Relaxed structures: Cd3ZnS2Te2

Biaxial strain was applied to Cd3ZnS2Te2 in the (0001) plane. Positive strain is tensile. Indices refer to the conventional cell of the ordered crystal (R3m). The atoms and the rest of the lattice relaxed, so that the only stress is the imposed one.

Cd3ZnS2Te2 (R3m), relaxed in HSE06 (our DFT code):
{"group": "R3m", "cell": {"a": 4.324, "c": 42.453}, "sites": [["Cd", "3a", 0, 0, 0.2567], ["Cd", "3a", 0, 0, 0.4953], ["Cd", "3a", 0, 0, 0.7511], ["S", "3a", 0, 0, 0.4356], ["S", "3a", 0, 0, 0.941], ["Te", "3a", 0, 0, 0.19], ["Te", "3a", 0, 0, 0.6843], ["Zn", "3a", 0, 0, 0.9961]]}

Cd3ZnS2Te2 (R3m), relaxed in optB88-vdW (CP2K):
{"group": "R3m", "cell": {"a": 4.374, "c": 42.801}, "sites": [["Cd", "3a", 0, 0, 0.249], ["Cd", "3a", 0, 0, 0.5049], ["Cd", "3a", 0, 0, 0.7431], ["S", "3a", 0, 0, 0.0588], ["S", "3a", 0, 0, 0.5648], ["Te", "3a", 0, 0, 0.3159], ["Te", "3a", 0, 0, 0.81], ["Zn", "3a", 0, 0, 0.0035]]}

Cd3ZnS2Te2 (R3m), -1% biaxial strain in the (0001) plane, relaxed in HSE06 (our DFT code):
{"group": "R3m", "cell": {"a": 4.281, "c": 42.765}, "sites": [["Cd", "3a", 0, 0, 0.2492], ["Cd", "3a", 0, 0, 0.5051], ["Cd", "3a", 0, 0, 0.7436], ["S", "3a", 0, 0, 0.0588], ["S", "3a", 0, 0, 0.5642], ["Te", "3a", 0, 0, 0.3155], ["Te", "3a", 0, 0, 0.8097], ["Zn", "3a", 0, 0, 0.004]]}

Cd3ZnS2Te2 (R3m), -1% biaxial strain in the (0001) plane, relaxed in PBEsol (our DFT code):
{"group": "R3m", "cell": {"a": 4.231, "c": 42.32}, "sites": [["Cd", "3a", 0, 0, 0.2493], ["Cd", "3a", 0, 0, 0.5053], ["Cd", "3a", 0, 0, 0.7434], ["S", "3a", 0, 0, 0.0586], ["S", "3a", 0, 0, 0.5643], ["Te", "3a", 0, 0, 0.3156], ["Te", "3a", 0, 0, 0.8095], ["Zn", "3a", 0, 0, 0.004]]}

Cd3ZnS2Te2 (R3m), -1% biaxial strain in the (0001) plane, relaxed in r2SCAN (our DFT code):
{"group": "R3m", "cell": {"a": 4.272, "c": 42.677}, "sites": [["Cd", "3a", 0, 0, 0.2566], ["Cd", "3a", 0, 0, 0.4948], ["Cd", "3a", 0, 0, 0.7506], ["S", "3a", 0, 0, 0.4357], ["S", "3a", 0, 0, 0.9415], ["Te", "3a", 0, 0, 0.1905], ["Te", "3a", 0, 0, 0.6843], ["Zn", "3a", 0, 0, 0.996]]}

Cd3ZnS2Te2 (R3m), -1% biaxial strain in the (0001) plane, relaxed in optB88-vdW (CP2K):
{"group": "R3m", "cell": {"a": 4.33, "c": 43.137}, "sites": [["Cd", "3a", 0, 0, 0.2566], ["Cd", "3a", 0, 0, 0.4947], ["Cd", "3a", 0, 0, 0.7506], ["S", "3a", 0, 0, 0.4354], ["S", "3a", 0, 0, 0.9415], ["Te", "3a", 0, 0, 0.1903], ["Te", "3a", 0, 0, 0.6844], ["Zn", "3a", 0, 0, 0.9964]]}

Cd3ZnS2Te2 (R3m), -0.5% biaxial strain in the (0001) plane, relaxed in HSE06 (our DFT code):
{"group": "R3m", "cell": {"a": 4.302, "c": 42.608}, "sites": [["Cd", "3a", 0, 0, 0.2491], ["Cd", "3a", 0, 0, 0.5049], ["Cd", "3a", 0, 0, 0.7435], ["S", "3a", 0, 0, 0.0589], ["S", "3a", 0, 0, 0.5643], ["Te", "3a", 0, 0, 0.3156], ["Te", "3a", 0, 0, 0.8098], ["Zn", "3a", 0, 0, 0.0039]]}

Cd3ZnS2Te2 (R3m), -0.5% biaxial strain in the (0001) plane, relaxed in PBEsol (our DFT code):
{"group": "R3m", "cell": {"a": 4.253, "c": 42.151}, "sites": [["Cd", "3a", 0, 0, 0.2567], ["Cd", "3a", 0, 0, 0.4949], ["Cd", "3a", 0, 0, 0.7509], ["S", "3a", 0, 0, 0.4355], ["S", "3a", 0, 0, 0.9412], ["Te", "3a", 0, 0, 0.1904], ["Te", "3a", 0, 0, 0.6843], ["Zn", "3a", 0, 0, 0.9961]]}

Cd3ZnS2Te2 (R3m), -0.5% biaxial strain in the (0001) plane, relaxed in r2SCAN (our DFT code):
{"group": "R3m", "cell": {"a": 4.294, "c": 42.514}, "sites": [["Cd", "3a", 0, 0, 0.2492], ["Cd", "3a", 0, 0, 0.505], ["Cd", "3a", 0, 0, 0.7432], ["S", "3a", 0, 0, 0.0586], ["S", "3a", 0, 0, 0.5645], ["Te", "3a", 0, 0, 0.3158], ["Te", "3a", 0, 0, 0.8097], ["Zn", "3a", 0, 0, 0.0039]]}

Cd3ZnS2Te2 (R3m), -0.5% biaxial strain in the (0001) plane, relaxed in optB88-vdW (CP2K):
{"group": "R3m", "cell": {"a": 4.352, "c": 42.968}, "sites": [["Cd", "3a", 0, 0, 0.2492], ["Cd", "3a", 0, 0, 0.5051], ["Cd", "3a", 0, 0, 0.7433], ["S", "3a", 0, 0, 0.0587], ["S", "3a", 0, 0, 0.5647], ["Te", "3a", 0, 0, 0.3157], ["Te", "3a", 0, 0, 0.8098], ["Zn", "3a", 0, 0, 0.0035]]}

Cd3ZnS2Te2 (R3m), +0.5% biaxial strain in the (0001) plane, relaxed in HSE06 (our DFT code):
{"group": "R3m", "cell": {"a": 4.346, "c": 42.299}, "sites": [["Cd", "3a", 0, 0, 0.2568], ["Cd", "3a", 0, 0, 0.4954], ["Cd", "3a", 0, 0, 0.7512], ["S", "3a", 0, 0, 0.4355], ["S", "3a", 0, 0, 0.9408], ["Te", "3a", 0, 0, 0.1899], ["Te", "3a", 0, 0, 0.6842], ["Zn", "3a", 0, 0, 0.9962]]}

Cd3ZnS2Te2 (R3m), +0.5% biaxial strain in the (0001) plane, relaxed in PBEsol (our DFT code):
{"group": "R3m", "cell": {"a": 4.296, "c": 41.823}, "sites": [["Cd", "3a", 0, 0, 0.2488], ["Cd", "3a", 0, 0, 0.5048], ["Cd", "3a", 0, 0, 0.743], ["S", "3a", 0, 0, 0.0591], ["S", "3a", 0, 0, 0.5647], ["Te", "3a", 0, 0, 0.3159], ["Te", "3a", 0, 0, 0.81], ["Zn", "3a", 0, 0, 0.0037]]}

Cd3ZnS2Te2 (R3m), +0.5% biaxial strain in the (0001) plane, relaxed in r2SCAN (our DFT code):
{"group": "R3m", "cell": {"a": 4.337, "c": 42.193}, "sites": [["Cd", "3a", 0, 0, 0.257], ["Cd", "3a", 0, 0, 0.4953], ["Cd", "3a", 0, 0, 0.7511], ["S", "3a", 0, 0, 0.4353], ["S", "3a", 0, 0, 0.9411], ["Te", "3a", 0, 0, 0.19], ["Te", "3a", 0, 0, 0.6839], ["Zn", "3a", 0, 0, 0.9963]]}

Cd3ZnS2Te2 (R3m), +0.5% biaxial strain in the (0001) plane, relaxed in optB88-vdW (CP2K):
{"group": "R3m", "cell": {"a": 4.396, "c": 42.637}, "sites": [["Cd", "3a", 0, 0, 0.257], ["Cd", "3a", 0, 0, 0.4953], ["Cd", "3a", 0, 0, 0.7512], ["S", "3a", 0, 0, 0.4351], ["S", "3a", 0, 0, 0.941], ["Te", "3a", 0, 0, 0.1899], ["Te", "3a", 0, 0, 0.684], ["Zn", "3a", 0, 0, 0.9966]]}

Cd3ZnS2Te2 (R3m), +1% biaxial strain in the (0001) plane, relaxed in HSE06 (our DFT code):
{"group": "R3m", "cell": {"a": 4.367, "c": 42.148}, "sites": [["Cd", "3a", 0, 0, 0.2569], ["Cd", "3a", 0, 0, 0.4956], ["Cd", "3a", 0, 0, 0.7514], ["S", "3a", 0, 0, 0.4354], ["S", "3a", 0, 0, 0.9407], ["Te", "3a", 0, 0, 0.1897], ["Te", "3a", 0, 0, 0.6841], ["Zn", "3a", 0, 0, 0.9963]]}

Cd3ZnS2Te2 (R3m), +1% biaxial strain in the (0001) plane, relaxed in PBEsol (our DFT code):
{"group": "R3m", "cell": {"a": 4.317, "c": 41.662}, "sites": [["Cd", "3a", 0, 0, 0.2571], ["Cd", "3a", 0, 0, 0.4954], ["Cd", "3a", 0, 0, 0.7514], ["S", "3a", 0, 0, 0.4352], ["S", "3a", 0, 0, 0.9408], ["Te", "3a", 0, 0, 0.1898], ["Te", "3a", 0, 0, 0.6839], ["Zn", "3a", 0, 0, 0.9964]]}

Cd3ZnS2Te2 (R3m), +1% biaxial strain in the (0001) plane, relaxed in r2SCAN (our DFT code):
{"group": "R3m", "cell": {"a": 4.358, "c": 42.035}, "sites": [["Cd", "3a", 0, 0, 0.2572], ["Cd", "3a", 0, 0, 0.4955], ["Cd", "3a", 0, 0, 0.7513], ["S", "3a", 0, 0, 0.4352], ["S", "3a", 0, 0, 0.9409], ["Te", "3a", 0, 0, 0.1898], ["Te", "3a", 0, 0, 0.6838], ["Zn", "3a", 0, 0, 0.9964]]}

Cd3ZnS2Te2 (R3m), +1% biaxial strain in the (0001) plane, relaxed in optB88-vdW (CP2K):
{"group": "R3m", "cell": {"a": 4.417, "c": 42.479}, "sites": [["Cd", "3a", 0, 0, 0.2486], ["Cd", "3a", 0, 0, 0.5045], ["Cd", "3a", 0, 0, 0.7429], ["S", "3a", 0, 0, 0.0592], ["S", "3a", 0, 0, 0.5649], ["Te", "3a", 0, 0, 0.3161], ["Te", "3a", 0, 0, 0.8103], ["Zn", "3a", 0, 0, 0.0035]]}

Cd3ZnS2Te2 (R3m), +1% biaxial strain in the (0001) plane, other dimensions held, relaxed in HSE06 (our DFT code):
{"group": "R3m", "cell": {"a": 4.367, "c": 42.453}, "sites": [["Cd", "3a", 0, 0, 0.2567], ["Cd", "3a", 0, 0, 0.4955], ["Cd", "3a", 0, 0, 0.7512], ["S", "3a", 0, 0, 0.4356], ["S", "3a", 0, 0, 0.9408], ["Te", "3a", 0, 0, 0.1898], ["Te", "3a", 0, 0, 0.6842], ["Zn", "3a", 0, 0, 0.9962]]}

Cd3ZnS2Te2 (R3m), +1% biaxial strain in the (0001) plane, other dimensions held, relaxed in PBEsol (our DFT code):
{"group": "R3m", "cell": {"a": 4.317, "c": 41.985}, "sites": [["Cd", "3a", 0, 0, 0.2569], ["Cd", "3a", 0, 0, 0.4953], ["Cd", "3a", 0, 0, 0.7512], ["S", "3a", 0, 0, 0.4354], ["S", "3a", 0, 0, 0.9409], ["Te", "3a", 0, 0, 0.1899], ["Te", "3a", 0, 0, 0.684], ["Zn", "3a", 0, 0, 0.9963]]}

Cd3ZnS2Te2 (R3m), +1% biaxial strain in the (0001) plane, other dimensions held, relaxed in r2SCAN (our DFT code):
{"group": "R3m", "cell": {"a": 4.358, "c": 42.357}, "sites": [["Cd", "3a", 0, 0, 0.257], ["Cd", "3a", 0, 0, 0.4954], ["Cd", "3a", 0, 0, 0.7511], ["S", "3a", 0, 0, 0.4354], ["S", "3a", 0, 0, 0.9411], ["Te", "3a", 0, 0, 0.1899], ["Te", "3a", 0, 0, 0.6839], ["Zn", "3a", 0, 0, 0.9962]]}

Cd3ZnS2Te2 (R3m), +1% biaxial strain in the (0001) plane, other dimensions held, relaxed in optB88-vdW (CP2K):
{"group": "R3m", "cell": {"a": 4.417, "c": 42.8}, "sites": [["Cd", "3a", 0, 0, 0.2488], ["Cd", "3a", 0, 0, 0.5047], ["Cd", "3a", 0, 0, 0.743], ["S", "3a", 0, 0, 0.059], ["S", "3a", 0, 0, 0.5648], ["Te", "3a", 0, 0, 0.316], ["Te", "3a", 0, 0, 0.8102], ["Zn", "3a", 0, 0, 0.0035]]}
